Tetragonal Mg2AgAlTe4 from first principles

The starting structure is a calculated one from the Alexandria database (agm004873068).

Our DFT code relaxed the cell in r2SCAN, with our DFT code's soft PAW datasets, plane waves to 500 eV, Gaussian smearing of 0.02 eV. That geometry also served for the hybrid HSE06 (VASP). A copy was also relaxed with PBEsol (our DFT code).

Computing times, on virtual CPUs of a shared Intel Xeon server
Method | k-points | One run
r2SCAN (our DFT code) | 5×5×5 | 86 s on 1 CPU
PBEsol (our DFT code) | 5×5×5 | 62 s on 1 CPU
r2SCAN+D3(BJ) (GPAW) | 5×5×5 | not given
TASK (VASP) | 5×5×5 | not given
HSE06 (VASP) | 3×3×3 | not given
DD-PBE0 (VASP) | 3×3×3 | not given
One run is the wall time to compute the 8-atom cell from scratch, at fixed geometry with those k-points, plus any analysis of its bands, orbitals and charges, which differs between methods. One run of DD-PBE0 (VASP) leaves out the run for its permittivity.

Spin-orbit coupling is left out of the properties listed below, though the crystal holds Te.

Band gap (eV): r2SCAN gives 2.31, HSE06 gives 2.61, PBEsol gives 1.66
Formation energy (eV/atom): r2SCAN gives −0.745, PBEsol gives −0.555
Volume per atom (Å³): r2SCAN gives 32.26, PBEsol gives 31.59
Mean static permittivity: r2SCAN gives 8.2, PBEsol gives 9.1
Bulk modulus (GPa): PBEsol gives 42
Harmonic-mean electron mass (m_e): r2SCAN gives 0.174, PBEsol gives 0.139

In r2SCAN the gap is direct; the valence edge is mainly Te p. TASK in the program VASP disagrees on the band gap, giving 3.31 eV. Local-orbital optB88-vdW in the program CP2K has no result, as it failed a test of convergence.

At 0 K, r2SCAN finds no imaginary vibration at the zone centre.

The crystal is tetragonal (I-42m). Its primitive cell in extended XYZ format, in Å:
8
Lattice="-3.2161 3.2161 6.2384 3.2161 -3.2161 6.2384 3.2161 3.2161 -6.2384" pbc="T T T"
Mg 3.216 0 3.119
Mg 0 3.216 3.119
Al 0 0 6.238
Ag 0 0 0
Te 1.526 -1.526 4.733
Te 1.69 1.69 1.505
Te -1.526 1.526 4.733
Te 1.526 1.526 7.744

Mg has 4 Te at 2.79 Å; Al has 4 Te at 2.63 Å; Ag has 4 Te at 2.82 Å.